FeNi4PdSb (P4/mmm)

FeNi4PdSb was built from FePt4PdP (P4/mmm) by replacing P by Sb, then replacing Pt by Ni.

Method
VASP relaxed the cell in r2SCAN, with PBE PAW potentials (Fe, Ni, Pd, Sb), a 450 eV cutoff, Gaussian smearing of 0.1 eV. That geometry also served for optPBE-vdW (VASP). A copy was also relaxed with PBEsol (VASP) and the machine-learned potential MACE-MPA-0.

Computing times, on virtual CPUs of a shared Intel Xeon server
Method | k-points | One run
r2SCAN (VASP) | 8×8×2 | not given
PBEsol (VASP) | 8×8×2 | not given
optPBE-vdW (VASP) | 8×8×2 | not given
MACE-MPA-0 | n/a | under 1 s on 1 CPU
PBEsol+DMFT (w2dynamics) | 10×10×6 | 17 min on 8 CPUs
One run is the wall time to compute the 14-atom cell from scratch, at fixed geometry with those k-points, plus any analysis of its bands, orbitals and charges, which differs between methods. DMFT's k-points and times are for primitive cells, which can have fewer atoms, and one run covers its bands and all the iterations of its loop.

r2SCAN tends to overstate a metal's moments. optPBE-vdW is a nonlocal van der Waals functional whose exchange was fitted to molecular dimers. The density of states is a broadened average over interpolated bands, and can be 20% or more from the value at the Fermi level itself. Bulk FeNi4PdSb was computed with one antiparallel order, which can lower its symmetry. At its relaxed geometry under PBEsol, the parallel order ends about 60 meV per magnetic atom higher, and no other order was tried.

Structure
The crystal is tetragonal (P4/mmm). Its 14-atom cell in POSCAR format:
FeNi4PdSb
1.0
3.6635 0 0
0 3.6635 0
0 0 14.2274
Sb Fe Pd Ni
2 2 2 8
Direct
0.5 0.5 0.25
0.5 0.5 0.75
0 0 0
0 0 0.5
0.5 0.5 0
0.5 0.5 0.5
0 0.5 0.1255
0 0.5 0.3745
0.5 0 0.1255
0.5 0 0.3745
0 0.5 0.6255
0 0.5 0.8745
0.5 0 0.6255
0.5 0 0.8745

Properties
Method | Formation energy (eV/atom) | Volume per atom (Å³) | Bulk modulus (GPa) | Density of states within 0.4 eV of E_F (states/eV per atom)
r2SCAN | −0.060 | 13.64 | n/a | 0.51
PBEsol | −0.050 | 13.34 | n/a | 0.66
MACE-MPA-0 | −0.038 | 14.06 | 146 | n/a
optPBE-vdW | n/a | n/a | n/a | 0.67

It has no band gap in r2SCAN, and the states at the Fermi level are mainly Ni d. Dynamical mean-field theory (PBEsol+DMFT in w2dynamics; U = 6.6 eV and J = 0.82 eV on Fe d; U = 8.5 eV and J = 0.93 eV on Ni d; U = 5.1 eV and J = 0.7 eV on Pd d; a static U of 2 eV on Sb p) describes the paramagnet at 600 K. Such results depend on U and J, and some true Mott insulators stay metals. The paramagnet is a bad metal, in which d electrons of Fe scatter too strongly to form quasiparticles, so it has no mass enhancement. It has unscreened d moments of up to 2.7 μB.

Stability
At 0 K, MACE-MPA-0 finds no imaginary vibration in a supercell of 56 atoms.